Relaxed structures: HfZrTi2O8

In HfZrTi2O8, every Hf atom was replaced by Ge or Nb. Each began in the structure of HfZrTi2O8, and the atoms and the lattice relaxed within its symmetry.

GeZrTi2O8 (I-4m2), unstable to distortion according to a learned potential, relaxed in PBE (ABINIT):
{"group": "I-4m2", "cell": {"a": 6.547, "c": 6.735}, "sites": [["Ge", "2a", 0, 0, 0], ["O", "8i", 0, 0.2048, 0.3249], ["O", "8i", 0, 0.2813, 0.9261], ["Ti", "2b", 0, 0, 0.5], ["Ti", "2d", 0, 0.5, 0.75], ["Zr", "2c", 0, 0.5, 0.25]]}

NbZrTi2O8 (I-4m2), unstable to distortion according to a learned potential, relaxed in PBE (ABINIT):
{"group": "I-4m2", "cell": {"a": 6.764, "c": 6.409}, "sites": [["Nb", "2a", 0, 0, 0], ["O", "8i", 0, 0.1893, 0.2997], ["O", "8i", 0, 0.3015, 0.9415], ["Ti", "2b", 0, 0, 0.5], ["Ti", "2d", 0, 0.5, 0.75], ["Zr", "2c", 0, 0.5, 0.25]]}

GeZrTi2O8 (I-4m2), held on the lattice of HfZrTi2O8, relaxed in PBE (ABINIT):
{"group": "I-4m2", "cell": {"a": 6.826, "c": 6.417}, "sites": [["Ge", "2a", 0, 0, 0], ["O", "8i", 0, 0.2045, 0.3217], ["O", "8i", 0, 0.2864, 0.9297], ["Ti", "2b", 0, 0, 0.5], ["Ti", "2d", 0, 0.5, 0.75], ["Zr", "2c", 0, 0.5, 0.25]]}
